WGeSi (P4/nmm)

The starting structure is that of WSi2 (I4/mmm), with 1/2 of the Si replaced by Ge in one ordered arrangement.

GPAW relaxed the cell in PBEsol, with GPAW's PBE PAW data sets, plane waves to 500 eV, Gaussian smearing of 0.1 eV. A copy was also relaxed with the machine-learned potential PET-MAD-S 1.6.

Computing times, on virtual CPUs of a shared server
Method | k-points | One run
PBEsol (GPAW) | 11×11×4 | 78 s on 2 CPUs
PET-MAD-S 1.6 | n/a | under 1 s on 1 CPU
One run is the wall time to compute the 6-atom cell from scratch, at fixed geometry with those k-points, plus any analysis of its bands, orbitals and charges, which differs between methods.

The density of states is a broadened average over interpolated bands, and can be 20% or more from the value at the Fermi level itself.

Property | PBEsol | PET-MAD-S 1.6
Formation energy (eV/atom) | −0.235 | −0.079
Volume per atom (Å³) | 14.18 | 14.21
Bulk modulus (GPa) | 210 | 187
Density of states at E_F (states/eV per atom) | 0.16 | n/a
Shear modulus (GPa) | 171 | 152
Highest phonon at Γ (cm⁻¹) | 406 | 403

It has no band gap in PBEsol, and the states at the Fermi level are mainly W d.

At 0 K, PBEsol finds no imaginary vibration at the zone centre.

The crystal is tetragonal (P4/nmm). Its primitive cell in JSON:
{"lattice_angstrom": [[3.254, 0.0, 0.0], [0.0, 3.254, 0.0], [0.0, 0.0, 8.0328]], "species": ["Si", "Si", "Ge", "Ge", "W", "W"], "fractional": [[0.5, 0.0, 0.0802], [0.0, 0.5, 0.9198], [0.5, 0.0, 0.4085], [0.0, 0.5, 0.5915], [0.5, 0.0, 0.7586], [0.0, 0.5, 0.2414]]}